Orthorhombic Ni6InSnBiSb from first principles

Ni6InSnBiSb was built from Ni6In2BiSb (Pmm2; itself made from Ni3InSb by substitution) by replacing 50% of the In by Sn in an ordered pattern.

How was it computed?
PBEsol: plane-wave DFT (GPAW), gave the structure
SevenNet-l3i5: machine-learned potential, relaxed for itself

Computing times, on virtual CPUs of a shared server
Method | k-points | One run
PBEsol (GPAW) | 8×6×4 | 3.3 min on 8 CPUs
r2SCAN (VASP) | 8×6×4 | not given
SevenNet-l3i5 | n/a | 1 s on 1 CPU
One run is the wall time to compute the 10-atom cell from scratch, at fixed geometry with those k-points, plus any analysis of its bands, orbitals and charges, which differs between methods.

The density of states is a broadened average over interpolated bands, and can be 20% or more from the value at the Fermi level itself. The properties listed below are for a state with no moment on Ni.

Where are the atoms?
Orthorhombic, Pmm2 (No. 25), with a = 4.186 Å, b = 5.120 Å, c = 7.232 Å
Ni 2g (0, 0.250, 0.167), 1d (1/2, 1/2, 0.010), 2h (1/2, 0.249, 0.665), 1b (0, 1/2, 0.491)
Sn 1c (1/2, 0, 0.002)
In 1a (0, 0, 0.498)
Sb 1d (1/2, 1/2, 0.338)
Bi 1b (0, 1/2, 0.830)

What does the calculation predict?
Method | Formation energy (eV/atom) | Volume per atom (Å³) | Density of states within 0.4 eV of E_F (states/eV per atom)
PBEsol | −0.102 | 15.50 | 0.54
SevenNet-l3i5 | −0.070 | 16.18 | n/a

It has no band gap in PBEsol, and the states at the Fermi level are mainly Ni d. Local-orbital PBE in the program SIESTA disagrees on the formation energy, giving 0.092 eV/atom.

What is known of its stability?
At 0 K, SevenNet-l3i5 finds it unstable, with imaginary vibration at the zone centre (down to 35i cm⁻¹). Its PBEsol energy of mixing from Ni6In2BiSb and Ni6Sn2BiSb in the Pmm2 structure is −5 meV/atom.